Relaxed structures: V2O5

In V2O5, every V atom was replaced by Nb or Ta. Each began in the structure of V2O5, and the atoms and the lattice relaxed within its symmetry.

V2O5 (P-1), relaxed in rev-vdW-DF2 (CP2K):
{"group": "P-1", "cell": {"a": 4.315, "b": 6.592, "c": 6.675, "alpha": 75.37, "beta": 89.72, "gamma": 89.03}, "sites": [["O", "2i", 0.0001, 0.3838, 0.3878], ["O", "2i", 0.0039, 0.3115, 0.9463], ["O", "2i", 0.0099, 0.9601, 0.2986], ["O", "2i", 0.4744, 0.6865, 0.3166], ["O", "2i", 0.476, 0.7734, 0.7887], ["V", "2i", 0.1048, 0.6899, 0.3164], ["V", "2i", 0.105, 0.7749, 0.7918]]}

Nb2O5 (P-1), held on the lattice of V2O5, relaxed in rVV10 (our DFT code) (doubtful):
{"group": "P-1", "cell": {"a": 3.362, "b": 4.282, "c": 6.621, "alpha": 89.01, "beta": 75.45, "gamma": 89.83}, "sites": [["Nb", "2i", 0.3571, 0.887, 0.2837], ["O", "1d", 0.5, 0, 0], ["O", "2i", 0.1867, 0.9573, 0.6284], ["O", "2i", 0.3571, 0.4765, 0.2818]]}

Nb2O5 (P-1), held on the lattice of V2O5, relaxed in HSE06+D3(BJ) (our DFT code):
{"group": "P-1", "cell": {"a": 3.301, "b": 4.329, "c": 6.474, "alpha": 89.12, "beta": 75.32, "gamma": 89.65}, "sites": [["Nb", "2i", 0.3572, 0.8818, 0.2851], ["O", "1d", 0.5, 0, 0], ["O", "2i", 0.1857, 0.9557, 0.6302], ["O", "2i", 0.357, 0.4855, 0.282]]}

Nb2O5 (P-1), held on the lattice of V2O5, relaxed in rev-vdW-DF2 (CP2K):
{"group": "P-1", "cell": {"a": 3.338, "b": 4.314, "c": 6.589, "alpha": 89.05, "beta": 75.39, "gamma": 89.76}, "sites": [["Nb", "2i", 0.3569, 0.8867, 0.2845], ["O", "1d", 0.5, 0, 0], ["O", "2i", 0.1867, 0.9509, 0.6286], ["O", "2i", 0.3546, 0.4817, 0.2831]]}
